Relaxed structures: La5Sn3Cl

One point defect at a time was put into La5Sn3Cl: Sn vacancy; N interstitial. The perfect cell has 36 atoms. Its lattice was held, and the atoms relaxed.

A neutral Sn vacancy in La5Sn3Cl (P63/mcm), 36-atom cell, relaxed in r2SCAN:
{"group": "Amm2", "cell": {"a": 13.908, "b": 16.739, "c": 9.665}, "sites": [["Cl", "4c", 0.122, 0, 0.0089], ["Cl", "4c", 0.3761, 0, 0.9954], ["La", "2a", 0, 0, 0.7351], ["La", "2b", 0.5, 0, 0.7311], ["La", "4c", 0.2581, 0, 0.2604], ["La", "4d", 0, 0.1353, 0.136], ["La", "4e", 0.5, 0.132, 0.1292], ["La", "8f", 0.1324, 0.1722, 0.5011], ["La", "8f", 0.2478, 0.1297, 0.8695], ["La", "8f", 0.3683, 0.1668, 0.4991], ["Sn", "2b", 0.5, 0, 0.3823], ["Sn", "4c", 0.2433, 0, 0.611], ["Sn", "4d", 0, 0.1912, 0.8094], ["Sn", "4e", 0.5, 0.1929, 0.8053], ["Sn", "8f", 0.2496, 0.1924, 0.1937]]}

A neutral Sn vacancy in La5Sn3Cl (P63/mcm), 36-atom cell, relaxed in PBEsol:
{"group": "Amm2", "cell": {"a": 13.518, "b": 16.538, "c": 9.548}, "sites": [["Cl", "4c", 0.124, 0, 0.0049], ["Cl", "4c", 0.3777, 0, 0.9922], ["La", "2a", 0, 0, 0.2678], ["La", "2b", 0.5, 0, 0.2598], ["La", "4c", 0.2428, 0, 0.7414], ["La", "4d", 0, 0.131, 0.8726], ["La", "4e", 0.5, 0.1341, 0.863], ["La", "8f", 0.1316, 0.1661, 0.5013], ["La", "8f", 0.2523, 0.1289, 0.1298], ["La", "8f", 0.3683, 0.1721, 0.4979], ["Sn", "2a", 0, 0, 0.6176], ["Sn", "4c", 0.2562, 0, 0.3897], ["Sn", "4d", 0, 0.1938, 0.1957], ["Sn", "4e", 0.5, 0.1915, 0.1906], ["Sn", "8f", 0.2499, 0.1929, 0.8063]]}

A neutral N interstitial in La5Sn3Cl (P63/mcm), 36-atom cell, relaxed in r2SCAN:
37
Lattice="9.6645 0 0 -4.8323 8.3697 0 0 0 13.9077" pbc="T T T"
Cl 4.805 8.359 0.003
Sn 0.964 8.31 1.618
Sn 1.857 3.227 1.734
Sn 6.691 5.131 1.705
La 3.572 6.105 1.717
La -2.372 8.368 1.735
La 8.322 2.128 1.813
N 6.681 1.284 3.155
La 4.89 2.727 3.448
La -0.086 5.486 3.51
Cl 4.853 8.318 3.461
La 7.128 0.093 5.047
La 1.26 2.203 5.229
Sn 2.963 5.123 5.211
La 6.08 6.167 5.241
Sn -1.135 8.358 5.225
Sn -1.813 3.356 5.431
Cl -0.008 0.013 6.947
La 4.792 2.757 7.005
La 0.083 5.699 6.984
La 2.519 0.008 8.707
La -1.259 2.192 8.691
Sn 1.857 3.254 8.724
Sn -2.954 5.137 8.672
La 3.58 6.201 8.698
Sn 5.925 0.033 8.765
Cl 0.003 0.009 10.432
La 4.82 2.831 10.451
La -0.007 5.587 10.469
Sn 3.731 0.002 12.175
La 7.149 0.035 12.151
La 1.244 2.187 12.179
Sn 7.781 3.252 12.172
Sn 2.95 5.165 12.163
La -3.576 6.196 12.178
La 4.774 2.838 13.815
La -0.008 5.535 13.886

A neutral N interstitial in La5Sn3Cl (P63/mcm), 36-atom cell, relaxed in PBEsol:
37
Lattice="9.5484 0 0 -4.7742 8.2692 0 0 0 13.5182" pbc="T T T"
Cl 4.757 8.258 0
Sn -2.929 5.073 1.645
Sn 0.953 8.213 1.598
La 2.422 0.003 1.693
La 8.243 2.105 1.749
Sn 1.841 3.198 1.677
La 3.532 6.057 1.659
N 6.604 1.329 3.105
La 4.81 2.728 3.36
La -0.072 5.416 3.42
Cl 4.788 8.22 3.365
La 7.049 0.071 4.934
La 1.23 2.157 5.081
Sn 2.922 5.045 5.075
La 5.994 6.102 5.077
Sn -1.125 8.254 5.058
Sn -1.821 3.31 5.281
Cl 9.539 0.004 6.755
La 4.717 2.694 6.802
La 0.087 5.638 6.776
Sn -2.913 5.049 8.398
La 2.479 -0.001 8.458
Sn 5.845 0.024 8.534
La 8.311 2.14 8.459
Sn 1.833 3.215 8.481
La 3.543 6.127 8.452
Cl 0.008 -0.001 10.136
La 4.765 2.809 10.185
La -0.019 5.5 10.179
Sn 3.701 0.005 11.815
La 7.087 0.034 11.81
La 1.224 2.145 11.838
Sn -1.857 3.218 11.849
Sn 2.911 5.101 11.817
La -3.532 6.133 11.833
La 4.72 2.801 13.409
La 0.004 5.501 13.487
